Relaxed structures: W3MoSi8

In W3MoSi8, one W atom in 9 (site 1 of 2) was replaced by Fe or Ta. All runs used one cell of 36 atoms, in which the atoms and the lattice relaxed.

W3MoSi8 (Cmmm), relaxed in PBEsol (VASP):
{"group": "Cmmm", "cell": {"a": 4.527, "b": 7.818, "c": 9.058}, "sites": [["Mo", "2d", 0, 0, 0.5], ["Si", "4i", 0, 0.3345, 0], ["Si", "4j", 0, 0.3349, 0.5], ["Si", "8n", 0, 0.1652, 0.2506], ["W", "2a", 0, 0, 0], ["W", "4l", 0, 0.5, 0.2504]]}

Fe substituting for W (site 1 of 2) in W3MoSi8 (Cmmm), 1 in 9, spin-polarized, relaxed in r2SCAN (VASP):
{"group": "Cmmm", "cell": {"a": 7.79, "b": 13.595, "c": 9.06}, "sites": [["Fe", "2a", 0, 0, 0], ["Mo", "2d", 0, 0, 0.5], ["Mo", "4j", 0, 0.3327, 0.5], ["Si", "4g", 0.165, 0.5, 0], ["Si", "4h", 0.1654, 0.5, 0.5], ["Si", "8o", 0.162, 0, 0.2463], ["Si", "8p", 0.1628, 0.1649, 0], ["Si", "8q", 0.1654, 0.1662, 0.5], ["Si", "16r", 0.1662, 0.3333, 0.2504], ["W", "4i", 0, 0.3345, 0], ["W", "4l", 0, 0.5, 0.2496], ["W", "8n", 0, 0.167, 0.2503]]}

Fe substituting for W (site 1 of 2) in W3MoSi8 (Cmmm), 1 in 9, spin-polarized, relaxed in PBEsol (VASP):
{"group": "Cmmm", "cell": {"a": 7.796, "b": 13.551, "c": 9.031}, "sites": [["Fe", "2a", 0, 0, 0], ["Mo", "2d", 0, 0, 0.5], ["Mo", "4j", 0, 0.3325, 0.5], ["Si", "4g", 0.1668, 0.5, 0], ["Si", "4h", 0.1657, 0.5, 0.5], ["Si", "8o", 0.1623, 0, 0.2464], ["Si", "8p", 0.163, 0.1649, 0], ["Si", "8q", 0.1657, 0.1662, 0.5], ["Si", "16r", 0.1664, "1/3", 0.2505], ["W", "4i", 0, 0.3345, 0], ["W", "4l", 0, 0.5, 0.2492], ["W", "8n", 0, 0.1669, 0.2503]]}

Ta substituting for W (site 1 of 2) in W3MoSi8 (Cmmm), 1 in 9, relaxed in r2SCAN (VASP):
{"group": "Cmmm", "cell": {"a": 7.834, "b": 13.641, "c": 9.096}, "sites": [["Mo", "2d", 0, 0, 0.5], ["Mo", "4j", 0, 0.3332, 0.5], ["Si", "4g", 0.165, 0.5, 0], ["Si", "4h", 0.1652, 0.5, 0.5], ["Si", "8o", 0.1657, 0, 0.2515], ["Si", "8p", 0.1659, 0.1675, 0], ["Si", "8q", 0.165, 0.1666, 0.5], ["Si", "16r", 0.1651, 0.3333, 0.2504], ["Ta", "2a", 0, 0, 0], ["W", "4i", 0, 0.3331, 0], ["W", "4l", 0, 0.5, 0.2516], ["W", "8n", 0, 0.1672, 0.2514]]}

Ta substituting for W (site 1 of 2) in W3MoSi8 (Cmmm), 1 in 9, relaxed in PBEsol (VASP):
{"group": "Cmmm", "cell": {"a": 7.845, "b": 13.6, "c": 9.067}, "sites": [["Mo", "2d", 0, 0, 0.5], ["Mo", "4j", 0, 0.3333, 0.5], ["Si", "4g", 0.1653, 0.5, 0], ["Si", "4h", 0.1655, 0.5, 0.5], ["Si", "8o", 0.1658, 0, 0.2515], ["Si", "8p", 0.1662, 0.1674, 0], ["Si", "8q", 0.1653, 0.1666, 0.5], ["Si", "16r", 0.1653, 0.3333, 0.2505], ["Ta", "2a", 0, 0, 0], ["W", "4i", 0, 0.3331, 0], ["W", "4l", 0, 0.5, 0.2517], ["W", "8n", 0, 0.1672, 0.2514]]}
